Relaxed structures: Ni5CuAl6

Shear strain was applied to Ni5CuAl6 between [001] and [100]. The strain is the decrease of the right angle between them, in hundredths of a radian. Indices refer to the conventional cell of the ordered crystal (Cmmm). On the cubic axes of the simpler crystal in which Ni and Cu aren't told apart, [001] is of the type <100> and [100] is of the type <110>. Only the atoms relaxed in the strained cells.

Ni5CuAl6 (Cmmm), +1.2% shear strain between [001] and [100], relaxed in PBEsol (VASP):
{"group": "C2/m", "cell": {"a": 4.058, "b": 12.178, "c": 5.781, "beta": 90.69}, "sites": [["Al", "4i", 0.0001, 0.5, 0.2543], ["Al", "8j", 0.0002, 0.1686, 0.7474], ["Cu", "2a", 0, 0, 0], ["Ni", "2c", 0, 0, 0.5], ["Ni", "4g", 0, 0.3328, 0], ["Ni", "4h", 0, 0.3344, 0.5]]}

Ni5CuAl6 (Cmmm), +2.4% shear strain between [001] and [100], relaxed in PBEsol (VASP):
{"group": "C2/m", "cell": {"a": 4.058, "b": 12.178, "c": 5.781, "beta": 91.38}, "sites": [["Al", "4i", 0.0002, 0.5, 0.2543], ["Al", "8j", 0.0004, 0.1686, 0.7473], ["Cu", "2a", 0, 0, 0], ["Ni", "2c", 0, 0, 0.5], ["Ni", "4g", 0, 0.3328, 0], ["Ni", "4h", 0, 0.3344, 0.5]]}

Ni5CuAl6 (Cmmm), +3.6% shear strain between [001] and [100], relaxed in PBEsol (VASP):
{"group": "C2/m", "cell": {"a": 4.058, "b": 12.178, "c": 5.782, "beta": 92.06}, "sites": [["Al", "4i", 0.0003, 0.5, 0.2543], ["Al", "8j", 0.0006, 0.1686, 0.7473], ["Cu", "2a", 0, 0, 0], ["Ni", "2c", 0, 0, 0.5], ["Ni", "4g", 0, 0.3327, 0], ["Ni", "4h", 0, 0.3344, 0.5]]}
